Relaxed structures: Sc2Pb

The outermost plane of Sc on both faces of a (10-10) film of Sc2Pb was replaced by Y, La or Hf. The film has 12 atoms in its cell. They relaxed, at the in-plane lattice that an earlier step gave it.

A (10-10) film of Sc2Pb, about 9 Å thick, relaxed in PBE (GPAW):
12
Lattice="5.1237 0 0 0 6.2477 0 0 0 20.396" pbc="T T F"
Pb 0 1.562 6.481
Sc 0 4.686 6.473
Sc 2.562 3.146 7.964
Sc 2.562 6.225 7.964
Sc 0 1.562 9.455
Pb 0 4.686 9.452
Pb 2.562 1.562 10.944
Sc 2.562 4.686 10.941
Sc 0 0.023 12.432
Sc 0 3.101 12.432
Sc 2.562 1.562 13.923
Pb 2.562 4.686 13.915

A (10-10) film of Sc2Pb, about 9 Å thick, with Y for the outermost Sc, relaxed in PBE (GPAW):
12
Lattice="5.1237 0 0 0 6.2477 0 0 0 20.4616" pbc="T T F"
Y 0 4.686 6.313
Pb 0 1.562 6.504
Sc 2.562 3.153 8.068
Sc 2.562 6.219 8.068
Sc 0 1.562 9.463
Pb 0 4.686 9.466
Pb 2.562 1.562 10.995
Sc 2.562 4.686 10.998
Sc 0 0.029 12.393
Sc 0 3.095 12.393
Pb 2.562 4.686 13.958
Y 2.562 1.562 14.149

A (10-10) film of Sc2Pb, about 9 Å thick, with Hf for the outermost Sc, relaxed in PBE (GPAW):
12
Lattice="5.1237 0 0 0 6.2477 0 0 0 20.4616" pbc="T T F"
Pb 0 1.562 6.34
Hf 0 4.686 6.685
Sc 2.562 3.221 7.987
Sc 2.562 6.15 7.987
Sc 0 1.562 9.339
Pb 0 4.686 9.591
Pb 2.562 1.562 10.871
Sc 2.562 4.686 11.123
Sc 0 0.098 12.475
Sc 0 3.026 12.475
Hf 2.562 1.562 13.776
Pb 2.562 4.686 14.121
